Tetragonal CuZn2AlS4 from first principles

This crystal was derived from CuHg2AlS4 (I-4) by replacing Hg by Zn.

The geometry is from HSE06 (our DFT code, 420 eV cutoff) under symmetry constraints. Values from r2SCAN (our DFT code), the machine-learned potential PET-OMAD-S and r2SCAN+D4 (our DFT code) follow a separate relaxation.

Computing times, on virtual CPUs of a shared AMD EPYC server
Method | k-points | One run
HSE06 (our DFT code) | 6×6×6 | 65 s on 4 CPUs
r2SCAN (our DFT code) | 6×6×6 | 48 s on 1 CPU
r2SCAN+D4 (our DFT code) | 6×6×6 | 25 s on 1 CPU
TASK (GPAW) | 6×6×6 | not given
B3PW91 (VASP) | 3×3×3 | not given
PET-OMAD-S | n/a | under 1 s on 1 CPU
One run is the wall time to compute the 8-atom cell from scratch, at fixed geometry with those k-points, plus any analysis of its bands, orbitals and charges, which differs between methods. Semilocal runs correct the energies, forces and stresses of B3PW91 (VASP) for a coarse k-mesh, and a single run's time leaves them out.

The formation energy's elemental references include the S8 molecule.

{"space_group": "I-4 (No. 82)", "abc_angstrom": [5.362, 5.362, 10.742], "angles": [90, 90, 90], "sites": [["Al", "2c", 0, 0.5, 0.25], ["S", "8g", 0.2415, 0.2562, 0.1268], ["Cu", "2a", 0, 0, 0], ["Zn", "2b", 0, 0, 0.5], ["Zn", "2d", 0.5, 0, 0.25]]}

Al has 4 S at 2.27 Å; Zn has 4 S at 2.34 to 2.36 Å; Cu has 4 S at 2.33 Å.

Band gap (eV): HSE06 gives 2.98, r2SCAN gives 2.18, r2SCAN+D4 gives 2.25
Formation energy (eV/atom): HSE06 gives −0.978, r2SCAN gives −0.992, PET-OMAD-S gives −0.831, r2SCAN+D4 gives −1.031
Volume per atom (Å³): HSE06 gives 19.30, r2SCAN gives 18.95, PET-OMAD-S gives 18.62, r2SCAN+D4 gives 18.73
Mean static permittivity: r2SCAN+D4 gives 8.2
Bulk modulus (GPa): PET-OMAD-S gives 81
Harmonic-mean electron mass (m_e): r2SCAN gives 0.221, r2SCAN+D4 gives 0.223

In HSE06 the gap is direct.

At 0 K, HSE06 finds no imaginary vibration at the zone centre.